Crystal record: Ag3In4Bi (Pm)

Ag3In4Bi was modelled from Ag3In4Sb (Pm; itself made from Ag3Sn by substitution) by replacing Sb by Bi.

The geometry is from PBEsol (VASP, 450 eV cutoff) under symmetry constraints. Values from the machine-learned potential PET-OMat-S follow a separate relaxation.

Computing times, on virtual CPUs of a shared server
Method | k-points | One run
PBEsol (VASP) | 7×9×5 | 2.5 min on 4 CPUs
r2SCAN (VASP) | 7×9×5 | 3.2 min on 16 CPUs
PET-OMat-S | n/a | under 1 s on 1 CPU
One run is the wall time to compute the 8-atom cell from scratch, at fixed geometry with those k-points, plus any analysis of its bands, orbitals and charges, which differs between methods.

The density of states is a broadened average over interpolated bands, and can be 20% or more from the value at the Fermi level itself.

{"space_group": "Pm (No. 6)", "abc_angstrom": [5.445, 4.597, 7.29], "angles": [90, 94.36, 90], "sites": [["Ag", "1a", 0.6987, 0, 0.4885], ["Ag", "1a", 0.1815, 0, 0.7502], ["Ag", "1b", 0.8974, 0.5, 0.6824], ["In", "1b", 0.228, 0.5, 0.0246], ["In", "1a", 0.1686, 0, 0.3148], ["In", "1b", 0.7422, 0.5, 0.2451], ["In", "1b", 0.3921, 0.5, 0.5827], ["Bi", "1a", 0.6915, 0, 0.9117]]}

Formation energy (eV/atom): PBEsol gives 0.013, PET-OMat-S gives 0.013
Volume per atom (Å³): PBEsol gives 22.75, PET-OMat-S gives 24.49
Bulk modulus (GPa): PET-OMat-S gives 44
Density of states at E_F (states/eV per atom): PBEsol gives 0.36

It has no band gap in PBEsol.

At 0 K, PET-OMat-S finds a vibration that is very soft or unstable.